Computed properties of Nb2Re2S7Te (Pm)

Nb2Re2S7Te was built from W2Re2S7Te (Pm; itself made from WS2 by substitution) by replacing W by Nb.

Method
Structure relaxed by r2SCAN+D3(BJ) in our DFT code. Also run on that structure: the hybrid HSE06+D3(BJ) (VASP). Relaxed separately: rVV10 (our DFT code).

Computing times, on virtual CPUs of a shared AMD EPYC server
Method | k-points | One run
r2SCAN+D3(BJ) (our DFT code) | 5×9×2 | 84 s on 1 CPU
rVV10 (our DFT code) | 5×9×2 | 55 s on 1 CPU
r2SCAN+rVV10 (VASP) | 5×9×2 | not given
HISS (our DFT code) | 3×5×1 | 73 s on 1 CPU
HSE06+D3(BJ) (VASP) | 3×5×1 | not given
HSE06+D3(BJ) (our DFT code) | 5×9×2 | 96 s on 4 CPUs
One run is the wall time to compute the 12-atom cell from scratch, at fixed geometry with those k-points, plus any analysis of its bands, orbitals and charges, which differs between methods.

Spin-orbit coupling is left out of the properties listed below, though the crystal holds Re and Te. The formation energy's elemental references include the S8 molecule.

Properties
Property | r2SCAN+D3(BJ) | HSE06+D3(BJ) | rVV10
Band gap (eV) | 0.58 | 1.03 | 0.45
Formation energy (eV/atom) | −0.979 | n/a | −0.863
Volume per atom (Å³) | 19.23 | n/a | 19.94
Bulk modulus (GPa) | 54 | n/a | 53

In r2SCAN+D3(BJ) the gap is indirect; the valence edge is mainly S p, Re d and Nb d; the conduction edge is mainly Re d.

Stability
At 0 K, rVV10 finds no imaginary vibration at the zone centre.

Structure
The crystal is monoclinic, Pm (No. 6), with a = 5.587 Å, b = 3.236 Å, c = 12.767 Å, β = 90.2°. Its sites are S 1a (0.321, 0, 0.3836), 1b (0.178, 1/2, 0.8629), 1a (0.326, 0, 0.1428), 1b (0.176, 1/2, 0.6231), 1b (0.842, 1/2, 0.3832), 1a (0.659, 0, 0.8662), 1a (0.659, 0, 0.6196); Te 1b (0.840, 1/2, 0.1073); Nb 1b (0.835, 1/2, 0.7431), 1a (0.660, 0, 0.2638); Re 1a (0.337, 0, 0.7429), 1b (0.167, 1/2, 0.2616).